Crystal record: BaSrRu4Ge2AsP (Amm2)

This crystal was modelled from SrRu2GeP (I4mm) by replacing 50% of the P by As in an ordered pattern, then replacing 50% of the Sr by Ba in an ordered pattern.

How was it computed?
r2SCAN: meta-GGA DFT (our DFT code), gave the structure
HSE06: hybrid DFT (our DFT code), relaxed for itself
PBEsol: plane-wave DFT (our DFT code), relaxed for itself

Computing times, on virtual CPUs of a shared AMD EPYC server
Method | k-points | One run
r2SCAN (our DFT code) | 5×6×6 | 1.7 min on 1 CPU
PBEsol (our DFT code) | 5×6×6 | 48 s on 1 CPU
SCAN+rVV10 (VASP) | 5×6×6 | not given
r2SCAN+SOC (our DFT code) | 5×6×6 | 1.8 min on 2 CPUs
HSE06 (our DFT code) | 5×6×6 | 81 s on 6 CPUs
PBEsol+DMFT (w2dynamics) | 6×6×6 | not given
One run is the wall time to compute the 10-atom cell from scratch, at fixed geometry with those k-points, plus any analysis of its bands, orbitals and charges, which differs between methods. DMFT's k-points and times are for primitive cells, which can have fewer atoms, and one run covers its bands and all the iterations of its loop.

The formation energy's elemental references include orthorhombic P. HSE06 tends to make a metal's bands too wide and its moments too large, so a GGA is often nearer to measurement. The density of states is a broadened average over interpolated bands, and can be 20% or more from the value at the Fermi level itself.

Where are the atoms?
The crystal is orthorhombic, Amm2 (No. 38), with a = 5.981 Å, b = 5.973 Å, c = 11.172 Å. Its sites are As 2b (1/2, 0, 0.8583); P 2a (0, 0, 0.3408); Ge 2a (0, 0, 0.6481), 2b (1/2, 0, 0.1500); Ba 2a (0, 0, 0.9995); Sr 2b (1/2, 0, 0.4997); Ru 8f (0.247, 0.247, 0.2560).

What does the calculation predict?
Formation energy (eV/atom): r2SCAN gives −0.726, HSE06 gives −0.772, PBEsol gives −0.655
Volume per atom (Å³): r2SCAN gives 19.96, HSE06 gives 19.66, PBEsol gives 19.10
Bulk modulus (GPa): HSE06 gives 76, PBEsol gives 83
Density of states within 0.4 eV of E_F (states/eV per atom): r2SCAN gives 0.45, HSE06 gives 0.32, PBEsol gives 0.46
Shear modulus (GPa): HSE06 gives 62, PBEsol gives 58
Debye temperature from elasticity (K): HSE06 gives 350, PBEsol gives 339

It has no band gap in r2SCAN. It has none in HSE06 either. Dynamical mean-field theory (PBEsol+DMFT in w2dynamics; U = 4.7 eV and J = 0.62 eV on Ru d; a static U of 2 eV on As p and 2 eV on P p) describes the paramagnet at 600 K. Such results depend on U and J, and some true Mott insulators stay metals. The paramagnet is a Fermi liquid. It has a mass enhancement of 1.1 and no large unscreened d moment.

What is known of its stability?
At 0 K, r2SCAN finds no imaginary vibration at the zone centre. Its r2SCAN energy of mixing from Sr2Ru4Ge2AsP and Ba2Ru4Ge2AsP in the Amm2 structure is +13 meV/atom.